Orthorhombic ScCuZn from first principles

This crystal was built from ScPdZn (Cmcm) by replacing Pd by Cu.

The geometry is from PBEsol (420 eV cutoff) under symmetry constraints. Values from the machine-learned potential PET-OMat-S and r2SCAN+rVV10 follow a separate relaxation.

Computing times, on virtual CPUs of a shared Intel Xeon (Granite Rapids) server
Method | k-points | One run
PBEsol | 9×9×7 | 82 s on 1 CPU
r2SCAN+rVV10 | 9×9×7 | 1.9 min on 1 CPU
PET-OMat-S | n/a | under 1 s on 1 CPU
One run is the wall time to compute the 6-atom cell from scratch, at fixed geometry with those k-points, plus any analysis of its bands, orbitals and charges, which differs between methods.

The density of states is a broadened average over interpolated bands, and can be 20% or more from the value at the Fermi level itself.

data_ScCuZn
_symmetry_space_group_name_H-M 'Cmcm'
_symmetry_Int_Tables_number 63
_cell_length_a 4.138
_cell_length_b 8.924
_cell_length_c 5.086
_cell_angle_alpha 90
_cell_angle_beta 90
_cell_angle_gamma 90
loop_
_atom_site_label
_atom_site_fract_x
_atom_site_fract_y
_atom_site_fract_z
Sc1 0 0.701 0.25
Zn1 0 0 0
Cu1 0 0.4039 0.25

At 0 K, PBEsol finds no imaginary vibration at the zone centre.

Property | PBEsol | PET-OMat-S | r2SCAN+rVV10
Formation energy (eV/atom) | −0.320 | −0.311 | −0.336
Volume per atom (Å³) | 15.65 | 16.39 | 15.81
Bulk modulus (GPa) | 102 | 89 | n/a
Density of states at E_F (states/eV per atom) | 0.58 | n/a | 0.51
Shear modulus (GPa) | 44 | 38 | n/a
Debye temperature from elasticity (K) | 354 | 332 | n/a
Highest phonon at Γ (cm⁻¹) | 238 | 224 | n/a

It has no band gap in PBEsol.